Crystal record: Ba3Ca2Bi3 (P-4m2)

The starting structure is that of CaBi3 (Pm-3m), with half of the Bi replaced by Ba in one ordered arrangement.

Method
GPAW relaxed the cell in PBE, with GPAW's PBE PAW data sets, plane waves to 500 eV, Gaussian smearing of 0.1 eV. That geometry also served for r2SCAN (VASP). A copy was also relaxed with the machine-learned potential MACE-MPA-0.

Computing times, on virtual CPUs of a shared server
Method | k-points | One run
PBE (GPAW) | 8×8×3 | 2.3 min on 8 CPUs
r2SCAN (VASP) | 8×8×3 | not given
MACE-MPA-0 | n/a | under 1 s on 1 CPU
One run is the wall time to compute the 8-atom cell from scratch, at fixed geometry with those k-points, plus any analysis of its bands, orbitals and charges, which differs between methods.

A machine-learned potential finds that this structure, once disturbed, distorts and gains at least 100 meV per atom. The density of states is a broadened average over interpolated bands, and can be 20% or more from the value at the Fermi level itself.

Structure
Tetragonal, P-4m2 (No. 115), with a = 4.941 Å, c = 13.733 Å
Ca 1b (1/2, 1/2, 0), 1c (1/2, 1/2, 1/2)
Ba 2g (0, 1/2, 0.2285), 1d (0, 0, 1/2)
Bi 1a (0, 0, 0), 2g (1/2, 0, 0.3257)

Properties
Property | PBE | MACE-MPA-0 | r2SCAN
Formation energy (eV/atom) | −0.642 | −0.653 | n/a
Volume per atom (Å³) | 41.91 | 41.85 | n/a
Density of states at E_F (states/eV per atom) | 0.65 | n/a | 0.59

It has no band gap in PBE.

Stability
At 0 K, MACE-MPA-0 finds a vibration that is very soft or unstable.